Relaxed structures: RuNi

In RuNi, every Ni atom was replaced by Al, Cu or Ag. Each began in the structure of RuNi, and the atoms and the lattice relaxed within its symmetry.

RuNi (P4/mmm), relaxed in revPBE (GPAW):
{"group": "P4/mmm", "cell": {"a": 2.607, "c": 3.695}, "sites": [["Ni", "1d", 0.5, 0.5, 0.5], ["Ru", "1a", 0, 0, 0]]}

RuNi (P4/mmm), relaxed in PBE (CP2K):
{"group": "P4/mmm", "cell": {"a": 2.606, "c": 3.667}, "sites": [["Ni", "1d", 0.5, 0.5, 0.5], ["Ru", "1a", 0, 0, 0]]}

RuCu (P4/mmm), relaxed in revPBE (GPAW):
{"group": "P4/mmm", "cell": {"a": 2.571, "c": 4.039}, "sites": [["Cu", "1d", 0.5, 0.5, 0.5], ["Ru", "1a", 0, 0, 0]]}

RuCu (P4/mmm), relaxed in r2SCAN (VASP):
{"group": "P4/mmm", "cell": {"a": 2.534, "c": 3.983}, "sites": [["Cu", "1d", 0.5, 0.5, 0.5], ["Ru", "1a", 0, 0, 0]]}

RuCu (P4/mmm), relaxed in PBE (CP2K):
{"group": "P4/mmm", "cell": {"a": 2.578, "c": 3.987}, "sites": [["Cu", "1d", 0.5, 0.5, 0.5], ["Ru", "1a", 0, 0, 0]]}

RuAg (P4/mmm), unstable to distortion according to a learned potential, relaxed in revPBE (GPAW):
{"group": "P4/mmm", "cell": {"a": 2.663, "c": 4.501}, "sites": [["Ag", "1d", 0.5, 0.5, 0.5], ["Ru", "1a", 0, 0, 0]]}

RuAg (P4/mmm), unstable to distortion according to a learned potential, relaxed in r2SCAN (VASP):
{"group": "P4/mmm", "cell": {"a": 2.623, "c": 4.469}, "sites": [["Ag", "1d", 0.5, 0.5, 0.5], ["Ru", "1a", 0, 0, 0]]}

RuAg (P4/mmm), unstable to distortion according to a learned potential, relaxed in PBE (CP2K):
{"group": "P4/mmm", "cell": {"a": 2.653, "c": 4.492}, "sites": [["Ag", "1d", 0.5, 0.5, 0.5], ["Ru", "1a", 0, 0, 0]]}

RuAl (P4/mmm), held on the lattice of RuNi, relaxed in PBEsol (VASP):
{"group": "P4/mmm", "cell": {"a": 2.564, "c": 3.625}, "sites": [["Al", "1d", 0.5, 0.5, 0.5], ["Ru", "1a", 0, 0, 0]]}

RuAl (P4/mmm), held on the lattice of RuNi, relaxed in revPBE (GPAW):
{"group": "P4/mmm", "cell": {"a": 2.607, "c": 3.695}, "sites": [["Al", "1d", 0.5, 0.5, 0.5], ["Ru", "1a", 0, 0, 0]]}

RuAl (P4/mmm), held on the lattice of RuNi, relaxed in r2SCAN (VASP):
{"group": "P4/mmm", "cell": {"a": 2.578, "c": 3.639}, "sites": [["Al", "1d", 0.5, 0.5, 0.5], ["Ru", "1a", 0, 0, 0]]}

RuAl (P4/mmm), held on the lattice of RuNi, relaxed in PBE (CP2K):
{"group": "P4/mmm", "cell": {"a": 2.606, "c": 3.667}, "sites": [["Al", "1d", 0.5, 0.5, 0.5], ["Ru", "1a", 0, 0, 0]]}
